Relaxed structures: CoPt5

Films of CoPt5 were cut with (110) or (101) faces. Each has the bulk's composition, and bare surfaces. Indices refer to the conventional cell of the ordered crystal (P4/mmm). On the cubic axes of the simpler crystal in which Co and Pt aren't told apart, (110) is of the type {100} and (101) is of the type {331}. The in-plane lattice was held at the bulk's, and all atoms relaxed.

The (110) surface of CoPt5 (P4/mmm), 7.7 Å film, spin-polarized, relaxed in PBEsol:
24
Lattice="11.6247 0 0 0 3.8492 0 0 0 18.7737" pbc="T T F"
Pt 5.812 0 6.501
Pt 3.839 1.925 6.535
Pt 7.785 1.925 6.535
Pt 1.83 0 6.574
Pt 9.795 0 6.574
Co 0 1.925 6.671
Co 0 0 8.345
Pt 3.818 0 8.435
Pt 7.807 0 8.435
Pt 1.754 1.925 8.447
Pt 5.812 1.925 8.417
Pt 9.871 1.925 8.447
Pt 1.754 0 10.326
Pt 9.871 0 10.326
Pt 3.818 1.925 10.338
Pt 7.807 1.925 10.338
Pt 5.812 0 10.356
Co 0 1.925 10.429
Co 0 0 12.102
Pt 3.839 0 12.239
Pt 7.785 0 12.239
Pt 1.83 1.925 12.199
Pt 9.795 1.925 12.199
Pt 5.812 1.925 12.272

The (101) surface of CoPt5 (P4/mmm), 10.6 Å film, spin-polarized, relaxed in PBEsol:
24
Lattice="11.9391 0 0 0 2.7218 0 0 0 22.8005" pbc="T T F"
Pt 7.484 0 6.709
Pt 1.3 1.361 6.65
Pt 5.288 1.361 7.351
Co 11.303 0 7.622
Pt 3.114 0 8.156
Pt 9.286 1.361 8.263
Pt 0.819 1.361 9.237
Pt 6.99 0 9.275
Co 10.668 0 10.049
Pt 4.692 1.361 10.04
Pt 2.487 0 10.957
Pt 8.708 1.361 11.003
Pt 6.351 0 11.844
Pt 0.129 1.361 11.798
Co 10.108 0 12.752
Pt 4.146 1.361 12.761
Pt 1.848 0 13.525
Pt 8.019 1.361 13.563
Pt 11.491 1.361 14.538
Pt 5.723 0 14.645
Co 9.473 0 15.178
Pt 3.55 1.361 15.45
Pt 1.353 0 16.091
Pt 7.538 1.361 16.15
